Relaxed structures: CaMg2As2

In CaMg2As2, every Ca atom was replaced by Sr, Cd or Ba. Each began in the structure of CaMg2As2, and the atoms and the lattice relaxed within its symmetry.

CaMg2As2 (P-3m1), relaxed in SCAN (GPAW):
{"group": "P-3m1", "cell": {"a": 4.345, "c": 7.114}, "sites": [["As", "2d", "1/3", "2/3", 0.2507], ["Ca", "1a", 0, 0, 0], ["Mg", "2d", "1/3", "2/3", 0.6336]]}

SrMg2As2 (P-3m1), relaxed in PBE (VASP):
{"group": "P-3m1", "cell": {"a": 4.443, "c": 7.448}, "sites": [["As", "2d", "1/3", "2/3", 0.2614], ["Mg", "2d", "1/3", "2/3", 0.6283], ["Sr", "1a", 0, 0, 0]]}

SrMg2As2 (P-3m1), relaxed in SCAN (GPAW):
{"group": "P-3m1", "cell": {"a": 4.411, "c": 7.414}, "sites": [["As", "2d", "1/3", "2/3", 0.2627], ["Mg", "2d", "1/3", "2/3", 0.6281], ["Sr", "1a", 0, 0, 0]]}

CdMg2As2 (P-3m1), unstable to distortion according to a learned potential, relaxed in SCAN (GPAW):
{"group": "P-3m1", "cell": {"a": 4.316, "c": 6.788}, "sites": [["As", "2d", "1/3", "2/3", 0.2393], ["Cd", "1a", 0, 0, 0], ["Mg", "2d", "1/3", "2/3", 0.644]]}

BaMg2As2 (P-3m1), relaxed in PBE (VASP):
{"group": "P-3m1", "cell": {"a": 4.512, "c": 7.765}, "sites": [["As", "2d", "1/3", "2/3", 0.2721], ["Ba", "1a", 0, 0, 0], ["Mg", "2d", "1/3", "2/3", 0.623]]}

BaMg2As2 (P-3m1), relaxed in SCAN (GPAW):
{"group": "P-3m1", "cell": {"a": 4.487, "c": 7.763}, "sites": [["As", "2d", "1/3", "2/3", 0.2748], ["Ba", "1a", 0, 0, 0], ["Mg", "2d", "1/3", "2/3", 0.6224]]}

SrMg2As2 (P-3m1), held on the lattice of CaMg2As2, relaxed in PBE (VASP):
{"group": "P-3m1", "cell": {"a": 4.378, "c": 7.146}, "sites": [["As", "2d", "1/3", "2/3", 0.2572], ["Mg", "2d", "1/3", "2/3", 0.6305], ["Sr", "1a", 0, 0, 0]]}

SrMg2As2 (P-3m1), held on the lattice of CaMg2As2, relaxed in SCAN (GPAW):
{"group": "P-3m1", "cell": {"a": 4.345, "c": 7.114}, "sites": [["As", "2d", "1/3", "2/3", 0.2589], ["Mg", "2d", "1/3", "2/3", 0.6303], ["Sr", "1a", 0, 0, 0]]}
